Relaxed structures: CoSe

Sheets with different numbers of (001) layers were taken from layered CoSe, stacked as in the bulk. Each sheet stands free in vacuum, and its atoms and in-plane lattice relaxed.

CoSe (P4/nmm), relaxed in PBE+D3(BJ) (VASP):
{"group": "P4/nmm", "origin": 2, "cell": {"a": 3.581, "c": 5.272}, "sites": [["Co", "2a", 0.25, 0.75, 0], ["Se", "2c", 0.25, 0.25, 0.2746]]}

A sheet of CoSe (P4/nmm), 1 layer, relaxed in PBE+D3(BJ) (VASP):
4
Lattice="3.5801 0 0 0 3.5801 0 0 0 15.8957" pbc="T T F"
Se 1.79 0 6.49
Co 0 0 7.948
Co 1.79 1.79 7.948
Se 0 1.79 9.406

A sheet of CoSe (P4/nmm), 2 layers, relaxed in PBE+D3(BJ) (VASP):
8
Lattice="3.5808 0 0 0 3.5808 0 0 0 21.1695" pbc="T T F"
Se 1.79 0 6.478
Co 0 0 7.926
Co 1.79 1.79 7.926
Se 0 1.79 9.384
Se 1.79 0 11.785
Co 0 0 13.243
Co 1.79 1.79 13.243
Se 0 1.79 14.691

A sheet of CoSe (P4/nmm), 3 layers, relaxed in PBE+D3(BJ) (VASP):
12
Lattice="3.5778 0 0 0 3.5778 0 0 0 26.4434" pbc="T T F"
Se 1.789 0 6.455
Co 0 0 7.906
Co 1.789 1.789 7.906
Se 0 1.789 9.365
Se 1.789 0 11.771
Co 0 0 13.222
Co 1.789 1.789 13.222
Se 0 1.789 14.672
Se 1.789 0 17.078
Co 0 0 18.538
Co 1.789 1.789 18.538
Se 0 1.789 19.988

A sheet of CoSe (P4/nmm), 4 layers, relaxed in PBE+D3(BJ) (VASP):
16
Lattice="3.5778 0 0 0 3.5778 0 0 0 31.7172" pbc="T T F"
Se 1.789 0 6.436
Co 0 0 7.886
Co 1.789 1.789 7.886
Se 0 1.789 9.345
Se 1.789 0 11.757
Co 0 0 13.207
Co 1.789 1.789 13.207
Se 0 1.789 14.657
Se 1.789 0 17.06
Co 0 0 18.51
Co 1.789 1.789 18.51
Se 0 1.789 19.961
Se 1.789 0 22.372
Co 0 0 23.831
Co 1.789 1.789 23.831
Se 0 1.789 25.282
